Relaxed structures: La2Si2O7

In La2Si2O7, one O atom in 21 (site 1 of 3) was replaced by N, F or S. All runs used one cell of 33 atoms, in which the atoms and the lattice relaxed.

N substituting for O (site 1 of 3) in La2Si2O7 (C2/m), 1 in 21, spin-polarized, relaxed in r2SCAN:
33
Lattice="-6.2454 0.1561 -4.5839 -4.3285 -4.3795 4.259 -4.8188 5.1856 4.5901" pbc="T T T"
La -6.155 0.212 -4.126
O -8.036 2.001 -1.262
O -8.484 -1.023 -1.207
O -5.371 0.769 -1.167
La -3.558 -0.756 -0.531
La -7.301 0.353 0.335
O -9.75 1.104 0.927
O -9.898 -2.004 1.024
O -5.583 -1.234 0.971
O -2.258 0.64 0.964
O -6.548 2.455 1.149
O -9.191 3.808 1.066
Si -5.947 -2.641 1.715
Si -9.813 2.472 1.784
Si -2.592 1.9 1.914
O -11.386 2.959 2.024
O -7.538 -2.572 2.174
O -4.211 1.798 2.263
Si -9.137 -2.22 2.439
Si -12.99 2.89 2.442
Si -5.78 2.286 2.557
O -5.039 -2.717 3.056
O -13.311 1.442 3.129
O -9.08 2.286 3.213
O -9.266 -0.882 3.331
O -6.364 0.969 3.334
N -5.9 3.753 3.434
La -11.677 -0.243 3.79
La -4.582 -0.569 3.981
La -8.221 0.647 4.868
O -10.583 1.208 5.408
O -6.562 -1.026 5.51
O -7.572 2.804 5.632

N substituting for O (site 1 of 3) in La2Si2O7 (C2/m), 1 in 21, spin-polarized, relaxed in PBEsol:
33
Lattice="-6.2263 0.14 -4.5996 -4.3277 -4.3641 4.2757 -4.7873 5.1285 4.5992" pbc="T T T"
La -6.138 0.182 -4.17
O -7.981 1.991 -1.272
O -8.484 -1.02 -1.219
O -5.374 0.724 -1.167
La -3.562 -0.752 -0.503
La -7.274 0.33 0.299
O -9.674 1.055 0.919
O -9.865 -2.041 1.009
O -5.596 -1.242 0.973
O -2.232 0.613 0.966
O -6.538 2.403 1.142
O -9.145 3.769 1.06
Si -5.925 -2.651 1.742
Si -9.763 2.426 1.784
Si -2.563 1.887 1.914
O -11.349 2.908 1.998
O -7.52 -2.636 2.223
O -4.185 1.792 2.273
Si -9.126 -2.251 2.445
Si -12.956 2.825 2.439
Si -5.767 2.268 2.564
O -5.004 -2.697 3.084
O -13.259 1.376 3.148
O -9.046 2.25 3.23
O -9.263 -0.904 3.339
O -6.331 0.941 3.356
N -5.924 3.74 3.433
La -11.641 -0.273 3.842
La -4.566 -0.573 4.023
La -8.181 0.607 4.837
O -10.505 1.136 5.437
O -6.531 -1.028 5.497
O -7.564 2.743 5.638

N substituting for O (site 1 of 3) in La2Si2O7 (C2/m), 1 in 21, spin-polarized, relaxed in HSE06:
33
Lattice="-6.268 0.0542 -4.7616 -4.4877 -4.5517 4.5164 -4.7144 4.9575 4.7094" pbc="T T T"
La -6.203 0.121 -4.512
O -8.013 1.947 -1.412
O -8.633 -1.287 -1.245
O -5.253 0.648 -1.186
La -3.625 -0.866 -0.243
La -7.288 0.177 0.071
O -5.726 -1.399 1.003
O -2.18 0.585 1.044
O -9.559 0.806 0.977
O -9.321 3.491 1.042
O -10.053 -2.415 1.155
O -6.583 2.134 1.238
Si -6.058 -2.759 1.848
Si -2.545 1.891 1.938
Si -9.792 2.152 1.858
O -11.404 2.377 2.165
O -7.657 -2.726 2.273
O -4.164 1.805 2.251
Si -9.27 -2.533 2.57
Si -5.758 2.06 2.627
Si -13.01 2.36 2.562
O -5.187 -2.771 3.217
O -9.013 2.083 3.278
O -13.337 0.984 3.38
O -9.527 -1.21 3.474
O -6.204 0.76 3.508
N -6.019 3.485 3.554
La -11.807 -0.634 4.287
La -4.602 -0.779 4.41
La -8.239 0.346 4.77
O -6.693 -1.274 5.658
O -10.493 0.859 5.671
O -7.568 2.335 5.926

F substituting for O (site 1 of 3) in La2Si2O7 (C2/m), 1 in 21, spin-polarized, relaxed in r2SCAN:
33
Lattice="-6.3285 -0.0642 -4.5022 -4.7876 -5.0514 4.4883 -4.5492 4.6418 4.2978" pbc="T T T"
O -8.074 1.887 -1.461
O -9.14 -1.619 -1.251
O -5.092 0.304 -0.931
La -7.451 -0.135 -0.399
La -11.084 -1.254 0.44
La -3.937 -1.096 0.643
O -9.512 3.148 0.757
O -2.05 0.481 0.858
O -6.348 -1.762 1.009
O -9.465 0.455 1.142
O -6.681 1.604 1.15
O -10.379 -3.411 1.298
Si -2.52 1.851 1.625
Si -9.808 1.932 1.787
Si -6.352 -3.145 1.864
O -4.126 1.527 1.926
O -7.886 -3.647 2.196
O -11.423 2.044 2.221
Si -5.679 1.472 2.371
Si -13.026 1.648 2.416
Si -9.464 -3.469 2.648
O -5.461 -2.901 3.197
O -8.936 2.041 3.158
O -5.924 0.218 3.316
F -5.907 2.85 3.26
O -9.681 -2.062 3.421
O -13.312 0.368 3.352
La -8.327 -0.183 3.921
La -11.94 -1.34 4.384
O -7.16 -1.807 5.318
O -10.259 0.199 5.383
O -7.385 1.507 5.465
La -9.224 -0.26 8.486

F substituting for O (site 1 of 3) in La2Si2O7 (C2/m), 1 in 21, spin-polarized, relaxed in PBEsol:
33
Lattice="-6.3322 0.0098 -4.6483 -4.6555 -4.8185 4.5241 -4.6651 4.8214 4.5176" pbc="T T T"
O -8.08 1.931 -1.444
O -8.909 -1.49 -1.146
O -5.215 0.537 -1.06
La -7.433 0.041 -0.151
La -10.879 -4.681 -0.092
La -11.035 -0.986 -0.021
La -3.824 -0.949 0.167
O -9.488 3.325 0.864
O -5.988 -1.525 1.004
O -2.074 0.508 0.952
O -9.563 0.633 1.002
O -10.267 -2.883 1.234
O -6.691 1.905 1.207
Si -2.527 1.853 1.78
Si -9.852 2.034 1.812
Si -6.234 -2.907 1.868
O -4.16 1.59 2.057
O -11.462 2.19 2.231
O -7.826 -3.001 2.301
Si -5.733 1.69 2.466
Si -13.088 2.012 2.523
Si -9.438 -2.926 2.647
O -5.31 -2.876 3.213
O -8.974 2.071 3.196
O -13.41 0.643 3.365
F -5.866 3.09 3.376
O -9.756 -1.57 3.503
O -6.172 0.504 3.456
La -11.971 -0.982 4.372
La -8.36 0.095 4.463
O -6.967 -1.585 5.467
O -10.513 0.586 5.495
O -7.539 1.967 5.738

F substituting for O (site 1 of 3) in La2Si2O7 (C2/m), 1 in 21, spin-polarized, relaxed in HSE06:
33
Lattice="-6.3663 0.0125 -4.6479 -4.684 -4.8453 4.5308 -4.6811 4.8166 4.5026" pbc="T T T"
O -8.211 1.891 -1.493
O -8.997 -1.457 -1.183
O -5.246 0.495 -1.043
La -7.516 0.044 -0.177
La -10.902 -4.661 -0.124
La -11.15 -0.963 0.195
La -3.92 -0.945 0.31
O -9.532 3.355 0.833
O -2.069 0.499 0.891
O -6.123 -1.553 1.058
O -9.599 0.69 1.064
O -6.711 1.871 1.196
O -10.279 -2.936 1.28
Si -2.587 1.805 1.725
Si -9.904 2.111 1.817
Si -6.282 -2.952 1.902
O -4.195 1.386 1.954
O -11.519 2.28 2.221
O -7.853 -3.182 2.322
Si -5.734 1.64 2.42
Si -13.139 2.046 2.508
Si -9.446 -3.021 2.676
O -5.36 -2.86 3.231
O -9.042 2.17 3.203
F -5.7 3.069 3.247
O -13.449 0.704 3.372
O -9.695 -1.669 3.533
O -6.167 0.517 3.465
La -11.995 -1.006 4.242
La -8.405 0.117 4.378
O -7.149 -1.64 5.465
O -10.519 0.569 5.502
O -7.538 1.953 5.722

S substituting for O (site 1 of 3) in La2Si2O7 (C2/m), 1 in 21, relaxed in r2SCAN:
33
Lattice="-6.2907 -0.0617 -4.6861 -4.715 -4.9069 4.6063 -4.6165 4.8048 4.5995" pbc="T T T"
O -8.19 1.907 -1.331
O -9.048 -1.654 -1.152
O -4.937 0.457 -1.166
La -7.253 -0.176 -0.543
La -10.773 -4.742 -0.039
La -11.056 -1.087 0.094
La -3.677 -1 0.31
O -5.915 -1.498 1.022
O -9.464 3.228 1.013
O -6.671 1.399 1.058
O -1.867 0.459 1.213
O -9.82 0.54 1.251
O -10.286 -2.926 1.386
Si -6.231 -2.879 1.85
Si -2.545 1.801 1.882
O -4.141 1.24 1.973
Si -9.878 1.984 1.986
O -7.815 -2.843 2.308
Si -5.742 1.451 2.369
O -11.446 2.327 2.494
Si -9.382 -3.002 2.739
Si -13.029 1.844 2.677
S -6.019 3.44 2.99
O -5.339 -2.939 3.213
O -8.948 2.027 3.32
O -6.169 0.365 3.478
O -13.18 0.479 3.543
O -9.812 -1.759 3.703
La -8.401 0.019 4.485
La -11.932 -1.267 4.788
O -10.563 0.665 5.453
O -7.086 -1.753 5.615
O -7.437 1.757 5.906

S substituting for O (site 1 of 3) in La2Si2O7 (C2/m), 1 in 21, relaxed in PBEsol:
33
Lattice="-6.2623 -0.0541 -4.6708 -4.6969 -4.8721 4.6031 -4.6101 4.7817 4.5965" pbc="T T T"
O -8.14 1.899 -1.313
O -4.932 0.443 -1.153
O -9.016 -1.619 -1.122
La -7.217 -0.173 -0.536
La -10.73 -4.713 -0.023
La -11.013 -1.071 0.094
La -3.658 -0.985 0.302
O -5.877 -1.469 1.022
O -9.421 3.227 1.014
O -6.673 1.401 1.056
O -1.858 0.441 1.2
O -9.805 0.534 1.259
O -10.265 -2.898 1.386
Si -6.193 -2.86 1.851
Si -2.529 1.794 1.877
O -4.131 1.234 1.967
Si -9.84 1.982 1.998
O -7.783 -2.823 2.309
Si -5.737 1.457 2.372
O -11.408 2.348 2.518
Si -9.354 -2.975 2.744
Si -12.998 1.85 2.695
S -6.022 3.455 2.975
O -5.301 -2.927 3.223
O -8.901 2.023 3.336
O -6.163 0.367 3.491
O -13.151 0.477 3.561
O -9.778 -1.727 3.718
La -8.369 0.03 4.499
La -11.887 -1.248 4.786
O -10.519 0.66 5.441
O -7.047 -1.718 5.605
O -7.433 1.766 5.898

S substituting for O (site 1 of 3) in La2Si2O7 (C2/m), 1 in 21, relaxed in HSE06:
33
Lattice="-6.2707 -0.0398 -4.6997 -4.691 -4.86 4.63 -4.6423 4.8262 4.6446" pbc="T T T"
O -8.158 1.907 -1.332
O -4.934 0.494 -1.162
O -9.003 -1.609 -1.107
La -7.211 -0.151 -0.516
La -10.732 -4.672 -0.015
La -11.03 -1.035 0.089
La -3.657 -0.976 0.267
O -5.866 -1.472 1.035
O -9.457 3.274 1.047
O -6.667 1.427 1.086
O -1.888 0.474 1.191
O -9.886 0.605 1.269
O -10.261 -2.858 1.408
Si -6.202 -2.847 1.865
Si -2.548 1.803 1.899
O -4.145 1.258 2.01
Si -9.892 2.034 2.02
O -7.788 -2.787 2.312
Si -5.744 1.476 2.401
O -11.447 2.412 2.547
Si -13.029 1.923 2.736
Si -9.352 -2.922 2.757
S -6.022 3.469 3.009
O -5.324 -2.916 3.234
O -8.955 2.048 3.348
O -6.183 0.403 3.518
O -13.182 0.55 3.588
O -9.772 -1.68 3.725
La -8.39 0.084 4.574
La -11.912 -1.209 4.814
O -10.567 0.718 5.515
O -7.067 -1.694 5.673
O -7.461 1.839 5.979
